Relaxed structures: In3GaAl2N6

One point defect at a time was put into In3GaAl2N6: Ga-on-Al antisite (site 1 of 2); Al-on-In antisite (site 2 of 3); F interstitial. The perfect cell has 36 atoms. Its lattice was held, and the atoms relaxed.

A neutral Ga-on-Al antisite (site 1 of 2) in In3GaAl2N6 (P3m1), 36-atom cell, relaxed in PBEsol (VASP):
{"group": "P31m", "cell": {"a": 5.758, "c": 16.389}, "sites": [["Al", "2b", "1/3", "2/3", 0.8365], ["Al", "3c", 0, 0.333, 0.3227], ["Ga", "1a", 0, 0, 0.1706], ["Ga", "1a", 0, 0, 0.8364], ["Ga", "2b", "1/3", "2/3", 0.1711], ["In", "1a", 0, 0, 0.4888], ["In", "2b", "1/3", "2/3", 0.4881], ["In", "3c", 0, 0.3342, 0.0028], ["In", "3c", 0, 0.3354, 0.6704], ["N", "1a", 0, 0, 0.0532], ["N", "1a", 0, 0, 0.3556], ["N", "1a", 0, 0, 0.7194], ["N", "2b", "1/3", "2/3", 0.0541], ["N", "2b", "1/3", "2/3", 0.3552], ["N", "2b", "1/3", "2/3", 0.7224], ["N", "3c", 0, 0.3329, 0.2077], ["N", "3c", 0, 0.334, 0.54], ["N", "3c", 0, 0.3416, 0.8701]]}

A neutral Al-on-In antisite (site 2 of 3) in In3GaAl2N6 (P3m1), 36-atom cell, relaxed in PBEsol (VASP):
{"group": "P31m", "cell": {"a": 5.758, "c": 16.389}, "sites": [["Al", "1a", 0, 0, 0.49], ["Al", "1a", 0, 0, 0.8354], ["Al", "2b", "1/3", "2/3", 0.8336], ["Al", "3c", 0, 0.3302, 0.327], ["Ga", "1a", 0, 0, 0.1715], ["Ga", "2b", "1/3", "2/3", 0.1737], ["In", "2b", "1/3", "2/3", 0.4894], ["In", "3c", 0, 0.3289, 0.6666], ["In", "3c", 0, 0.3348, 0.0023], ["N", "1a", 0, 0, 0.0533], ["N", "1a", 0, 0, 0.3693], ["N", "1a", 0, 0, 0.7214], ["N", "2b", "1/3", "2/3", 0.0552], ["N", "2b", "1/3", "2/3", 0.3571], ["N", "2b", "1/3", "2/3", 0.7179], ["N", "3c", 0, 0.3031, 0.5339], ["N", "3c", 0, 0.3302, 0.2109], ["N", "3c", 0, 0.3345, 0.8677]]}

A neutral F interstitial in In3GaAl2N6 (P3m1), 36-atom cell, spin-polarized, relaxed in PBEsol (VASP):
37
Lattice="0 2.879 4.9867 0 2.879 -4.9867 -16.3891 0 0" pbc="T T T"
N -5.824 2.795 -4.752
N -3.343 3.713 -3.338
In -0.015 3.724 -3.306
N -14.225 3.799 -3.32
In -10.937 0.96 -1.662
N -8.813 1.094 -1.662
F -6.201 1.663 -1.662
Ga -2.848 2.725 -1.662
Al -13.68 2.845 -1.662
N -0.901 2.755 -1.662
N -11.815 2.87 -1.662
In -7.933 3.063 -1.662
N -5.865 3.962 -1.662
In -7.961 0.107 0.01
N -3.343 3.713 0.013
In -0.015 3.724 -0.018
N -14.225 3.799 -0.004
In -10.976 3.837 0.002
N -8.859 3.947 0.01
Ga -2.74 5.632 0.002
Al -13.688 5.727 -0.002
N -0.822 5.653 -0.002
Al -5.228 3.899 0.098
N -5.824 2.795 1.428
Al -5.228 1.02 1.564
In -10.976 0.958 1.661
N -8.859 1.068 1.653
Al -13.688 2.848 1.664
Ga -2.74 2.753 1.66
N -0.822 2.774 1.664
N -11.821 2.881 1.67
In -7.961 2.986 1.653
Al -5.275 3.087 3.324
N -3.432 3.632 3.324
In -16.387 3.746 3.324
N -14.22 3.805 3.324
N -11.821 2.881 4.979
